Relaxed structures from a DFT study of interstitial Co in CdS (F-43m)

They can include metastable forms and reference structures, such as a clean host or a free molecule. Learned potentials proposed many of the starting structures, and made any amorphous part.

A periodic cell (Cd27CoS27, charge +3, atomic moments summing to 3.5 μB), relaxed in r2SCAN:
55
Lattice="-8.8163 0 8.8163 0 8.8163 8.8163 -8.8163 8.8163 0" pbc="T T T"
Cd -2.929 2.93 0.036
Cd -0.082 0.091 0.082
Cd -5.899 5.897 0.219
Cd -2.888 0.085 2.889
Cd -0.041 2.924 2.926
Cd -5.885 2.97 2.97
Cd -8.814 5.898 2.964
Cd -2.965 5.879 2.965
Cd -5.9 8.816 2.967
S -4.423 4.416 4.43
S -7.358 7.345 4.426
S -10.291 10.297 4.446
Cd -5.891 0.206 5.89
Cd -8.81 2.969 5.892
Cd -2.969 2.968 5.892
Cd -11.554 5.899 5.876
Cd -5.891 5.895 5.892
Cd -0.223 5.896 5.901
Cd -8.815 8.818 5.886
Cd -2.965 8.818 5.898
Cd -5.89 11.565 5.889
S -7.356 4.416 7.357
S -4.42 7.345 7.359
S -10.273 7.373 7.391
S -13.21 10.309 7.39
S -7.382 10.261 7.388
S -10.318 13.198 7.393
Cd -5.894 2.97 8.812
Cd -8.818 5.879 8.82
Cd -2.964 5.898 8.818
Cd -11.76 8.842 8.841
Cd -5.88 8.817 8.816
Cd -8.837 11.754 8.842
S -10.299 4.422 10.301
S -13.209 7.373 10.326
S -7.387 7.375 10.274
S -16.153 10.298 10.308
S -10.297 10.282 10.298
S -4.44 10.299 10.293
S -13.207 13.199 10.278
S -7.386 13.198 10.323
S -10.297 16.154 10.301
Cd -5.882 5.895 11.561
Cd -8.84 8.843 11.757
Cd -11.758 11.752 11.755
S -10.322 7.375 13.209
S -13.21 10.259 13.212
S -7.386 10.31 13.209
S -10.275 13.196 13.206
S -16.07 13.332 13.344
S -13.337 16.057 13.342
Co -14.706 14.702 14.705
S -13.342 13.334 16.068
S -16.071 16.055 16.071
S -10.305 10.3 16.155

A periodic cell (Cd27CoS27, charge +1, atomic moments summing to 1.9 μB), relaxed in r2SCAN:
55
Lattice="-8.8163 0 8.8163 0 8.8163 8.8163 -8.8163 8.8163 0" pbc="T T T"
Cd -5.948 5.929 0.03
Cd -0.08 0.067 0.062
Cd -2.937 0.025 2.91
Cd -0.028 2.939 2.921
Cd -2.959 5.874 2.939
Cd -5.893 8.775 2.911
S -4.415 4.394 4.4
S -7.354 7.322 4.396
S -10.295 10.275 4.403
Cd -11.565 5.852 5.823
Cd -8.827 8.795 5.847
Cd -5.876 11.524 5.844
Cd -5.923 0.035 5.903
Cd -2.957 2.942 5.866
Cd -5.884 5.868 5.867
Cd -0.048 5.923 5.922
Cd -2.925 8.775 5.876
S -7.345 4.379 7.333
S -10.271 7.332 7.348
S -4.408 7.319 7.338
S -13.213 10.258 7.331
S -10.281 13.193 7.332
S -7.373 10.229 7.354
Cd -5.887 2.903 8.779
Cd -8.812 5.847 8.791
Cd -2.923 5.866 8.78
Cd -11.763 8.801 8.804
Cd -5.871 8.79 8.8
Cd -8.826 11.743 8.808
Cd -2.951 11.758 8.82
S -13.183 13.154 10.225
S -10.299 4.405 10.277
S -13.222 7.324 10.268
S -7.366 7.332 10.253
S -10.275 10.242 10.257
S -16.165 10.298 10.312
S -4.428 10.274 10.274
S -7.351 13.194 10.265
S -10.32 16.137 10.307
Cd -5.845 5.848 11.544
Cd -8.822 8.803 11.743
Cd -11.741 11.713 11.725
Cd -8.798 14.683 11.727
Cd -5.885 11.761 11.754
S -10.286 7.324 13.203
S -13.189 10.207 13.176
S -7.348 10.261 13.197
S -10.24 13.153 13.171
S -16.13 13.264 13.274
S -13.284 16.098 13.263
Co -14.321 14.258 14.314
Cd -8.794 11.72 14.689
S -13.3 13.265 16.114
S -10.328 10.3 16.151
S -16.233 16.225 16.211

A periodic cell (Cd27CoS27, charge -1), relaxed in r2SCAN:
55
Lattice="-8.8163 0 8.8163 0 8.8163 8.8163 -8.8163 8.8163 0" pbc="T T T"
Cd -2.809 0.182 2.814
Cd -5.86 8.684 2.83
S -4.364 4.386 4.367
S -7.344 7.28 4.359
S -10.152 10.351 4.373
Cd -5.834 0.103 5.831
Cd -5.845 5.862 5.844
Cd -8.883 8.691 5.821
Cd -2.833 8.684 5.857
Cd -11.685 11.772 5.852
Cd -6.015 11.205 6.017
S -7.314 4.384 7.315
S -10.338 7.283 7.338
S -4.358 7.279 7.348
S -13.139 10.294 7.328
S -10.195 13.204 7.329
S -7.519 10.006 7.529
Cd -8.774 0.057 8.767
Cd -8.772 5.89 8.78
Cd -14.602 11.782 8.779
Cd -11.669 14.653 8.806
Cd -5.811 8.691 8.892
Cd -11.646 8.88 8.866
Cd -8.926 11.664 8.926
S -10.225 4.365 10.236
S -13.164 7.274 10.198
S -16.068 10.268 10.233
S -4.364 10.355 10.16
S -7.327 13.206 10.196
S -13.184 13.251 10.234
S -10.227 16.2 10.226
S -7.327 7.28 10.348
S -10.441 10.388 10.444
Cd -8.864 8.878 11.645
Cd -11.702 5.854 11.701
Cd -17.48 11.792 11.681
Cd -5.853 11.775 11.685
Cd -8.807 14.657 11.665
Cd -14.557 14.756 11.83
Cd -12.543 12.316 12.545
S -7.328 10.297 13.141
S -13.118 16.433 13.119
S -10.196 7.274 13.166
S -13.244 9.968 13.242
S -10.234 13.261 13.187
S -16.101 13.206 13.276
Co -14.235 13.515 14.246
Cd -8.784 11.786 14.599
Cd -11.824 14.767 14.563
Cd -17.551 14.709 14.697
S -10.235 10.271 16.067
S -13.265 13.21 16.107
S -16.114 16.241 16.115
Cd -11.673 11.796 17.487
Cd -14.697 14.709 17.549

A periodic cell (Cd27CoS27, atomic moments summing to 1.3 μB), relaxed in r2SCAN:
55
Lattice="-8.8163 0 8.8163 0 8.8163 8.8163 -8.8163 8.8163 0" pbc="T T T"
Cd -0.108 0.102 0.086
Cd -2.958 5.884 2.942
Cd -5.903 8.774 2.892
S -4.416 4.394 4.402
S -7.356 7.321 4.391
S -10.291 10.286 4.392
Cd -11.6 5.831 5.796
Cd -8.837 8.797 5.841
Cd -5.849 11.511 5.816
Cd -2.952 2.933 5.867
Cd -5.885 5.871 5.865
Cd -0.024 5.93 5.933
Cd -2.911 8.774 5.886
S -7.347 4.382 7.331
S -10.278 7.316 7.329
S -4.407 7.319 7.339
S -7.361 10.216 7.343
S -13.221 10.256 7.33
S -10.281 13.19 7.331
Cd -5.889 2.902 8.778
Cd -11.807 3.004 8.805
Cd -8.812 5.86 8.794
Cd -2.914 5.868 8.779
Cd -11.76 8.794 8.792
Cd -5.868 8.792 8.815
Cd -8.813 11.736 8.794
Cd -5.952 14.747 8.828
S -10.261 10.232 10.245
S -13.173 13.15 10.206
S -10.3 4.418 10.279
S -13.223 7.326 10.264
S -7.342 7.31 10.267
S -16.175 10.324 10.326
S -4.422 10.288 10.269
S -7.35 13.189 10.266
S -10.333 16.147 10.316
Cd -5.816 5.824 11.593
Cd -8.81 8.792 11.739
Cd -11.739 11.715 11.721
Cd -8.798 14.685 11.711
Cd -8.824 2.998 11.771
Cd -2.976 8.821 11.76
Cd -5.888 11.753 11.755
S -13.165 10.167 13.149
S -10.279 7.325 13.209
S -7.348 10.255 13.206
S -10.22 13.148 13.156
S -16.138 13.269 13.319
S -13.29 16.131 13.284
Co -14.253 14.16 14.236
Cd -5.942 8.816 14.74
Cd -8.799 11.716 14.689
S -13.341 13.282 16.11
S -10.35 10.329 16.163
S -16.267 16.251 16.253

A periodic cell (Cd27CoS27, charge +2, atomic moments summing to 2.7 μB), relaxed in r2SCAN:
55
Lattice="-8.8163 0 8.8163 0 8.8163 8.8163 -8.8163 8.8163 0" pbc="T T T"
Cd -2.929 2.936 0.034
Cd -0.086 0.097 0.084
Cd -5.896 5.893 0.202
Cd -2.886 0.087 2.886
Cd -0.041 2.931 2.924
Cd -5.887 2.967 2.971
Cd -8.809 5.891 2.968
Cd -2.969 5.879 2.97
Cd -5.893 8.806 2.966
S -4.424 4.412 4.429
S -7.357 7.347 4.426
S -10.289 10.296 4.442
Cd -5.889 0.207 5.89
Cd -8.81 2.968 5.892
Cd -2.969 2.967 5.892
Cd -11.571 5.896 5.883
Cd -5.892 5.891 5.893
Cd -0.205 5.892 5.899
Cd -8.814 8.811 5.889
Cd -2.967 8.806 5.893
Cd -5.89 11.567 5.888
S -7.357 4.412 7.36
S -4.421 7.346 7.361
S -10.276 7.376 7.392
S -13.208 10.308 7.392
S -7.384 10.266 7.39
S -10.318 13.2 7.39
Cd -5.893 2.968 8.812
Cd -8.814 5.883 8.816
Cd -2.969 5.89 8.813
Cd -11.756 8.84 8.846
Cd -5.886 8.809 8.816
Cd -8.84 11.755 8.843
S -10.299 4.425 10.299
S -13.207 7.371 10.322
S -7.388 7.376 10.28
S -16.155 10.296 10.31
S -10.299 10.291 10.301
S -4.438 10.298 10.29
S -13.21 13.2 10.28
S -7.382 13.2 10.321
S -10.296 16.149 10.3
Cd -5.884 5.895 11.576
Cd -8.845 8.841 11.756
Cd -11.757 11.755 11.758
S -10.319 7.372 13.21
S -13.208 10.262 13.21
S -7.387 10.309 13.209
S -10.275 13.2 13.211
S -16.076 13.323 13.337
S -13.328 16.075 13.332
Co -14.707 14.723 14.703
S -13.334 13.324 16.072
S -16.075 16.071 16.078
S -10.308 10.298 16.155

A periodic cell (Cd27CoS27, charge +1, atomic moments summing to 1.9 μB), relaxed in r2SCAN:
55
Lattice="-8.8163 0 8.8163 0 8.8163 8.8163 -8.8163 8.8163 0" pbc="T T T"
Co -5.45 5.747 2.501
Cd -8.802 11.728 2.933
Cd -5.941 8.822 2.973
S -4.546 4.479 4.318
S -10.335 10.312 4.399
S -7.42 7.36 4.453
Cd -2.968 2.999 5.839
Cd -5.895 11.73 5.837
Cd -2.971 8.81 5.88
Cd -8.88 8.885 5.915
Cd -5.958 5.901 5.952
S -4.428 7.33 7.347
S -13.249 10.325 7.307
S -10.307 13.237 7.339
S -7.379 4.368 7.361
S -10.309 7.335 7.357
S -7.361 10.313 7.371
Cd -11.681 8.951 8.718
Cd -5.901 2.936 8.836
Cd -8.814 5.881 8.807
Cd -2.974 5.875 8.824
Cd -5.909 8.801 8.801
Cd -0.029 8.8 8.822
Cd -2.952 11.721 8.813
Cd -8.809 11.816 8.811
S -10.256 4.348 10.246
S -7.363 7.335 10.284
S -13.22 7.388 10.256
S -16.177 10.249 10.274
S -4.401 10.225 10.27
S -10.265 10.325 10.287
S -13.246 13.211 10.286
S -10.3 16.132 10.284
S -7.274 13.274 10.402
Cd -11.568 5.872 11.713
Cd -8.833 8.809 11.734
Cd -5.891 5.878 11.75
Cd -5.902 11.547 11.769
Cd -11.796 11.752 11.753
Cd -8.903 14.698 11.806
Cd -11.755 17.599 11.763
S -10.283 7.353 13.239
S -13.239 10.251 13.211
S -16.173 13.207 13.212
S -10.316 13.176 13.239
S -13.234 16.141 13.229
S -7.397 10.222 13.269
Cd -8.818 5.863 14.671
Cd -8.852 11.734 14.714
Cd -11.754 14.691 14.677
Cd -14.691 17.609 14.699
S -13.199 13.157 16.113
S -16.195 16.154 16.148
S -10.306 10.242 16.165
Cd -14.677 14.666 17.433

A periodic cell (Cd27CoS27, charge +1, atomic moments summing to 1.9 μB), relaxed in r2SCAN:
55
Lattice="-8.8163 0 8.8163 0 8.8163 8.8163 -8.8163 8.8163 0" pbc="T T T"
Cd -8.807 8.779 0.046
Cd -2.91 2.936 0.101
Cd -2.943 0.017 2.94
Cd -0.029 2.931 2.941
Cd -5.954 8.725 2.894
Cd -5.878 2.937 2.969
Cd -2.954 5.873 2.97
S -4.418 4.4 4.429
S -7.381 7.297 4.43
S -10.294 10.278 4.417
Cd -5.9 0.013 5.902
Cd -8.742 2.929 5.938
Cd -2.954 2.93 5.885
Cd -5.874 5.872 5.898
Cd -0.049 5.892 5.894
Cd -11.753 6.055 5.892
Cd -8.818 8.834 5.875
Cd -2.92 8.767 5.926
Cd -6.062 11.82 5.864
S -7.342 4.426 7.389
S -10.256 7.385 7.387
S -4.43 7.351 7.365
S -13.238 10.275 7.362
S -7.359 10.288 7.356
S -10.309 13.215 7.354
Cd -5.888 2.932 8.819
Cd -8.811 5.903 8.848
Cd -2.958 5.885 8.805
Cd -11.784 8.819 8.826
Cd -5.884 8.843 8.826
Cd -8.846 11.755 8.808
Cd -5.919 14.672 8.834
S -10.274 4.434 10.316
S -13.234 7.301 10.278
S -7.355 7.381 10.293
S -16.164 10.277 10.308
S -10.284 10.263 10.279
S -4.42 10.286 10.303
S -7.368 13.187 10.306
S -13.266 13.251 10.274
S -10.306 16.124 10.317
Cd -11.766 11.778 11.606
Cd -5.895 5.92 11.747
Cd -8.827 8.827 11.777
Cd -8.847 14.66 11.767
S -10.301 7.349 13.228
S -13.226 10.252 13.223
S -7.356 10.279 13.24
S -16.222 13.276 13.186
S -13.254 16.194 13.217
S -10.37 13.145 13.342
Co -12.168 11.819 14.405
S -13.13 13.18 16.126
S -10.28 10.277 16.202
S -16.166 16.131 16.173

A periodic cell (Cd27CoS27, atomic moments summing to 1.1 μB), relaxed in r2SCAN:
55
Lattice="-8.8163 0 8.8163 0 8.8163 8.8163 -8.8163 8.8163 0" pbc="T T T"
Cd -8.718 8.736 0.045
Cd -5.839 5.875 0.105
Cd -3.006 5.84 2.907
Cd -8.788 5.881 2.971
Cd -8.858 11.775 3.019
S -4.418 4.37 4.432
S -7.338 7.364 4.437
S -10.314 10.268 4.432
Cd -2.955 8.694 5.784
Cd -11.684 5.927 5.858
Cd -5.881 5.86 5.874
Cd -14.682 8.793 5.892
Cd -8.798 8.859 5.891
Cd -11.769 11.751 5.914
Cd -8.804 14.688 5.908
Cd -5.891 11.768 5.973
S -7.335 4.374 7.335
S -4.397 7.301 7.349
S -10.264 7.391 7.367
S -13.237 10.271 7.368
S -7.338 10.274 7.409
S -10.273 13.196 7.367
Cd -2.832 11.269 8.672
Cd -8.781 5.888 8.772
Cd -5.901 8.732 8.822
Cd -11.748 8.852 8.846
Cd -14.698 11.753 8.838
Cd -11.74 14.673 8.831
Cd -8.821 11.756 8.867
Co -12.049 4.863 9.156
S -10.23 4.405 10.231
S -7.342 7.287 10.311
S -4.416 10.146 10.298
S -16.208 10.328 10.319
S -10.274 10.277 10.337
S -13.21 13.198 10.302
S -7.343 13.201 10.33
S -10.261 16.131 10.299
S -13.251 7.467 10.354
Cd -5.821 11.728 11.72
Cd -8.809 8.776 11.766
Cd -14.728 8.925 11.824
Cd -11.745 11.761 11.794
Cd -14.685 14.659 11.777
Cd -11.739 17.574 11.783
S -10.275 7.241 13.177
S -7.299 10.236 13.193
S -10.249 13.21 13.244
S -13.224 16.131 13.235
S -13.213 10.324 13.306
S -16.146 13.197 13.268
Cd -8.754 11.73 14.647
S -10.127 10.043 16.01
S -13.155 13.287 16.144
S -16.1 16.094 16.19

A periodic cell (Cd27CoS27, atomic moments summing to 1.3 μB), relaxed in r2SCAN:
55
Lattice="-8.8163 0 8.8163 0 8.8163 8.8163 -8.8163 8.8163 0" pbc="T T T"
Cd -0.03 0.056 0.062
Cd -5.86 2.968 2.898
Cd -0.037 2.987 3.004
Cd -2.972 5.915 2.979
Cd -5.891 8.834 2.99
S -4.423 4.396 4.422
S -7.34 7.311 4.413
S -10.29 10.248 4.423
Cd -2.894 2.964 5.837
Cd -5.887 5.868 5.908
Cd -8.791 8.8 5.875
Cd -2.932 8.825 5.906
Cd -5.862 11.738 5.878
S -7.377 4.393 7.349
S -10.263 7.298 7.311
S -4.41 7.338 7.349
S -7.342 10.273 7.337
S -10.275 13.225 7.335
S -13.222 10.34 7.407
Co -14.429 8.592 7.966
Cd -11.73 2.95 8.833
Cd -8.84 5.854 8.828
Cd -2.943 5.879 8.804
Cd -11.685 8.763 8.779
Cd -5.88 8.817 8.81
Cd -8.82 11.741 8.792
Cd -5.841 14.57 8.836
Cd -5.951 2.965 8.859
S -10.312 10.282 10.246
S -10.316 4.428 10.333
S -7.364 7.337 10.261
S -13.264 7.373 10.287
S -4.407 10.286 10.269
S -13.218 13.204 10.258
S -7.379 13.199 10.285
S -10.283 16.14 10.27
S -16.191 10.306 10.363
Cd -5.9 5.839 11.68
Cd -8.878 8.792 11.685
Cd -2.908 8.833 11.698
Cd -11.77 11.753 11.738
Cd -8.828 14.7 11.755
S -7.449 10.349 13.106
S -13.198 16.119 13.095
S -10.279 7.348 13.246
S -13.198 10.277 13.237
S -16.133 13.231 13.245
S -10.315 13.224 13.198
Cd -5.904 8.865 14.305
Cd -8.802 5.876 14.679
Cd -8.861 11.789 14.683
Cd -11.789 14.714 14.659
S -13.19 13.192 16.148
S -10.278 10.292 16.173
S -16.18 16.148 16.271

A periodic cell (Cd64CoS64, charge +1, atomic moments summing to 1.9 μB), relaxed in r2SCAN:
129
Lattice="-11.755 0 11.755 0 11.755 11.755 -11.755 11.755 0" pbc="T T T"
Cd -0.052 0.06 0.049
Cd -2.961 2.965 0.019
Cd -5.862 5.872 0.011
Cd -8.871 8.874 0.064
Cd -5.89 2.957 2.947
Cd -2.953 5.894 2.949
Cd -11.766 8.835 2.946
Cd -8.834 11.768 2.947
Cd -2.959 0.023 2.957
Cd -0.02 2.965 2.959
Cd -8.824 5.893 2.952
Cd -5.889 8.828 2.954
S -4.417 4.418 4.415
S -7.353 7.354 4.414
S -10.292 10.29 4.412
S -13.237 13.238 4.425
Cd -5.863 0.019 5.857
Cd -8.823 2.963 5.882
Cd -2.95 2.957 5.887
Cd -11.752 5.885 5.879
Cd -5.886 5.891 5.883
Cd -14.659 8.824 5.855
Cd -8.823 8.826 5.884
Cd -2.958 8.828 5.886
Cd -11.762 11.761 5.876
Cd -5.883 11.756 5.881
Cd -8.826 14.659 5.855
S -7.352 4.417 7.35
S -10.289 7.35 7.348
S -13.226 10.287 7.348
S -7.35 10.289 7.349
S -10.29 13.222 7.348
S -4.416 7.354 7.351
S -16.18 13.221 7.356
S -13.218 16.184 7.354
Cd -11.764 2.951 8.829
Cd -5.884 2.962 8.819
Cd -14.657 5.858 8.824
Cd -8.822 5.888 8.82
Cd -2.954 5.892 8.82
Cd -17.436 8.816 8.788
Cd -11.752 8.82 8.816
Cd -5.885 8.826 8.821
Cd -14.679 11.77 8.809
Cd -8.819 11.755 8.817
Cd -2.949 11.768 8.832
Cd -11.773 14.678 8.806
Cd -5.857 14.659 8.826
Cd -8.814 17.426 8.802
Cd -8.857 0.081 8.855
Cd -0.07 8.871 8.865
S -10.289 4.413 10.288
S -13.222 7.348 10.287
S -7.349 7.349 10.287
S -16.141 10.306 10.308
S -10.287 10.286 10.286
S -4.413 10.29 10.29
S -19.098 13.242 10.299
S -13.228 13.225 10.289
S -7.349 13.222 10.29
S -10.314 16.134 10.312
S -16.161 16.166 10.285
S -13.237 19.105 10.299
Cd -5.88 5.884 11.749
Cd -11.753 11.756 11.75
Cd -8.83 2.951 11.762
Cd -11.757 5.878 11.757
Cd -14.676 8.812 11.766
Cd -8.817 8.82 11.75
Cd -2.947 8.834 11.764
Cd -17.644 11.769 11.765
Cd -5.877 11.76 11.76
Cd -14.698 14.7 11.755
Cd -8.809 14.677 11.77
Cd -11.769 17.647 11.767
S -13.237 4.428 13.236
S -10.287 7.348 13.222
S -16.18 7.362 13.221
S -19.105 10.301 13.236
S -13.226 10.291 13.224
S -7.349 10.286 13.225
S -16.16 13.222 13.221
S -10.291 13.225 13.226
S -4.426 13.237 13.236
S -22.053 13.253 13.249
S -19.092 16.155 13.216
S -13.223 16.16 13.222
S -7.359 16.183 13.217
S -16.153 19.093 13.216
S -10.3 19.106 13.234
S -13.248 22.056 13.247
Cd -8.822 5.858 14.656
Cd -11.767 8.813 14.673
Cd -5.856 8.823 14.657
Cd -14.697 11.759 14.696
Cd -8.812 11.769 14.676
Cd -17.628 14.691 14.687
Cd -11.758 14.699 14.696
Cd -14.691 17.629 14.689
S -10.308 10.305 16.14
S -19.064 19.063 16.113
S -13.223 7.362 16.177
S -16.166 10.29 16.163
S -19.095 13.217 16.153
S -13.222 13.221 16.159
S -7.36 13.222 16.176
S -22.029 16.179 16.178
S -16.154 16.151 16.154
S -10.288 16.167 16.16
S -13.217 19.094 16.152
S -16.177 22.029 16.176
Cd -8.792 8.811 17.438
Cd -11.767 5.874 17.613
Cd -11.766 11.768 17.641
Cd -14.688 14.69 17.628
Cd -17.618 17.615 17.618
S -13.24 10.302 19.102
S -16.155 13.218 19.095
S -10.3 13.243 19.097
S -19.068 16.108 19.067
S -13.217 16.155 19.092
S -16.112 19.064 19.065
S -22.012 19.165 19.158
S -19.164 22.008 19.16
Co -20.207 20.17 20.224
S -16.179 16.179 22.03
S -19.158 19.159 22.011
S -13.251 13.253 22.052
S -22.078 22.091 22.072

A periodic cell (Cd64CoS64, charge +2, atomic moments summing to 2.7 μB), relaxed in r2SCAN:
129
Lattice="-11.755 0 11.755 0 11.755 11.755 -11.755 11.755 0" pbc="T T T"
Cd -0.032 0.033 0.032
Cd -2.939 2.938 0.002
Cd -5.851 5.851 0.024
Cd -8.815 8.815 0.213
Cd -2.937 0.001 2.938
Cd -5.873 2.938 2.936
Cd -0.002 2.937 2.939
Cd -2.938 5.87 2.938
Cd -8.81 5.864 2.969
Cd -11.764 8.819 2.968
Cd -5.865 8.808 2.969
Cd -8.82 11.763 2.969
S -4.408 4.404 4.41
S -7.346 7.342 4.412
S -10.283 10.28 4.411
S -13.222 13.218 4.409
Cd -5.842 0.034 5.843
Cd -0.027 5.849 5.849
Cd -2.936 2.938 5.874
Cd -8.811 2.968 5.865
Cd -11.749 5.881 5.882
Cd -5.88 5.877 5.881
Cd -14.662 8.819 5.865
Cd -8.815 8.813 5.886
Cd -2.969 8.808 5.865
Cd -11.751 11.749 5.88
Cd -5.883 11.746 5.883
Cd -8.821 14.661 5.865
S -7.346 4.406 7.348
S -10.284 7.342 7.347
S -4.41 7.342 7.348
S -13.22 10.28 7.348
S -7.346 10.28 7.347
S -10.284 13.216 7.347
S -16.172 13.21 7.359
S -13.211 16.171 7.358
Cd -8.815 0.217 8.815
Cd -11.766 2.968 8.82
Cd -5.864 2.968 8.812
Cd -14.662 5.864 8.821
Cd -8.815 5.883 8.816
Cd -2.968 5.864 8.811
Cd -17.416 8.816 8.814
Cd -11.746 8.814 8.816
Cd -5.885 8.813 8.816
Cd -0.215 8.815 8.816
Cd -8.815 11.744 8.816
Cd -14.662 11.764 8.812
Cd -2.969 11.763 8.82
Cd -11.765 14.661 8.811
Cd -5.865 14.661 8.821
Cd -8.815 17.417 8.815
S -10.284 4.406 10.285
S -13.22 7.343 10.285
S -7.346 7.342 10.286
S -16.128 10.311 10.316
S -10.284 10.281 10.286
S -4.41 10.28 10.285
S -13.225 13.223 10.295
S -7.346 13.216 10.285
S -19.07 13.254 10.316
S -10.312 16.126 10.314
S -16.16 16.158 10.296
S -13.256 19.068 10.315
Cd -5.882 5.881 11.75
Cd -8.815 8.814 11.746
Cd -11.749 11.747 11.749
Cd -8.82 2.968 11.767
Cd -11.751 5.878 11.751
Cd -14.662 8.808 11.767
Cd -2.968 8.819 11.766
Cd -5.88 11.749 11.751
Cd -17.618 11.766 11.769
Cd -14.693 14.692 11.762
Cd -8.81 14.661 11.766
Cd -11.766 17.617 11.767
S -13.222 4.404 13.223
S -10.284 7.343 13.221
S -16.173 7.353 13.213
S -13.226 10.291 13.226
S -7.347 10.28 13.222
S -22.028 13.209 13.214
S -16.157 13.225 13.229
S -10.294 13.223 13.226
S -4.408 13.218 13.223
S -19.092 16.158 13.227
S -13.227 16.155 13.229
S -7.356 16.171 13.211
S -16.16 19.089 13.226
S -13.212 22.025 13.213
S -19.07 10.31 13.258
S -10.312 19.068 13.257
Cd -8.821 5.864 14.663
Cd -11.766 8.809 14.662
Cd -5.865 8.819 14.663
Cd -14.693 11.759 14.694
Cd -8.811 11.764 14.662
Cd -17.625 14.692 14.694
Cd -11.761 14.692 14.693
Cd -14.693 17.624 14.694
S -10.315 10.311 16.129
S -19.072 19.068 16.13
S -13.213 7.353 16.173
S -16.16 10.29 16.161
S -19.092 13.222 16.161
S -13.229 13.225 16.158
S -7.357 13.211 16.172
S -22.029 16.171 16.175
S -16.158 16.155 16.158
S -10.294 16.158 16.16
S -13.225 19.09 16.161
S -16.173 22.026 16.174
Cd -8.815 8.816 17.416
Cd -11.769 11.766 17.618
Cd -14.694 14.692 17.625
Cd -17.619 17.617 17.619
S -13.257 10.31 19.071
S -16.161 13.222 19.092
S -10.315 13.254 19.07
S -19.072 16.125 19.072
S -13.226 16.158 19.092
S -16.129 19.069 19.072
S -21.935 19.203 19.205
S -19.204 21.935 19.204
Co -20.571 20.577 20.569
S -19.204 19.203 21.934
S -21.935 21.934 21.936
S -13.214 13.21 22.028
S -16.174 16.171 22.029

A periodic cell (Cd27CoS27, charge +1, atomic moments summing to 1.9 μB), relaxed in r2SCAN:
55
Lattice="-8.8163 0 8.8163 0 8.8163 8.8163 -8.8163 8.8163 0" pbc="T T T"
Cd -0.046 2.942 2.928
Cd -2.977 5.874 2.92
S -4.422 4.326 4.336
S -7.362 7.363 4.409
S -10.319 10.253 4.366
Co -5.562 8.373 5.35
Cd -2.967 2.899 5.844
Cd -5.933 5.648 5.822
Cd -8.905 8.847 5.895
Cd -5.925 11.773 5.895
Cd -8.811 14.642 5.853
S -4.493 7.382 7.231
S -7.417 4.36 7.344
S -10.318 7.304 7.304
S -13.261 10.253 7.306
S -10.335 13.206 7.301
S -7.419 10.309 7.359
Cd -11.777 8.799 8.744
Cd -5.883 2.93 8.763
Cd -8.867 5.873 8.802
Cd -2.965 5.878 8.754
Cd -5.95 8.829 8.818
Cd -8.89 11.778 8.817
Cd -2.975 11.756 8.816
Cd -5.908 14.66 8.76
Cd -8.817 17.597 8.786
S -13.222 7.293 10.202
S -4.433 10.243 10.244
S -16.209 10.306 10.236
S -13.249 13.214 10.239
S -10.323 16.148 10.242
S -10.321 4.395 10.276
S -7.367 7.306 10.251
S -10.327 10.237 10.256
S -7.364 13.206 10.261
Cd -14.667 8.852 11.504
Cd -5.905 5.859 11.729
Cd -8.828 8.793 11.708
Cd -2.983 8.794 11.729
Cd -5.922 11.696 11.701
Cd -11.746 11.769 11.672
Cd -8.86 14.663 11.677
S -10.256 7.281 13.177
S -7.386 10.252 13.193
S -16.169 13.181 13.191
S -10.312 13.204 13.187
S -13.257 16.133 13.192
S -13.245 10.229 13.262
Cd -8.853 11.73 14.643
Cd -11.795 14.676 14.649
Cd -11.56 8.806 14.664
Cd -5.915 8.792 14.653
S -13.233 13.195 16.136
S -16.187 16.13 16.13
S -10.279 10.292 16.186

A periodic cell (Cd27CoS27, charge +2, net moment 3 μB), relaxed in HSE06:
55
Lattice="-8.8163 0 8.8163 0 8.8163 8.8163 -8.8163 8.8163 0" pbc="T T T"
Cd -2.921 2.927 0.043
Cd -0.086 0.095 0.085
Cd -5.896 5.894 0.208
Cd -2.885 0.089 2.885
Cd -0.049 2.922 2.917
Cd -5.885 2.967 2.968
Cd -8.811 5.895 2.967
Cd -2.968 5.878 2.97
Cd -5.896 8.808 2.967
S -4.423 4.411 4.428
S -7.357 7.347 4.427
S -10.29 10.295 4.439
Cd -5.889 0.213 5.891
Cd -8.812 2.968 5.894
Cd -2.967 2.966 5.888
Cd -11.567 5.896 5.883
Cd -5.891 5.889 5.892
Cd -0.211 5.893 5.898
Cd -8.814 8.812 5.887
Cd -2.968 8.808 5.896
Cd -5.891 11.566 5.889
S -7.357 4.413 7.359
S -4.423 7.346 7.36
S -10.273 7.373 7.387
S -13.211 10.312 7.388
S -7.38 10.264 7.384
S -10.318 13.204 7.387
Cd -5.895 2.968 8.814
Cd -8.814 5.881 8.815
Cd -2.967 5.894 8.814
Cd -11.758 8.837 8.842
Cd -5.884 8.812 8.815
Cd -8.836 11.756 8.84
S -10.299 4.425 10.299
S -13.211 7.37 10.324
S -7.384 7.374 10.276
S -16.159 10.295 10.309
S -10.297 10.29 10.3
S -4.435 10.297 10.292
S -13.213 13.205 10.279
S -7.38 13.204 10.322
S -10.297 16.155 10.3
Cd -5.884 5.895 11.57
Cd -8.841 8.838 11.758
Cd -11.759 11.757 11.761
S -10.321 7.371 13.214
S -13.214 10.262 13.216
S -7.384 10.312 13.213
S -10.274 13.205 13.214
S -16.084 13.314 13.329
S -13.322 16.08 13.325
Co -14.707 14.718 14.704
S -13.325 13.316 16.084
S -16.085 16.077 16.087
S -10.307 10.297 16.159
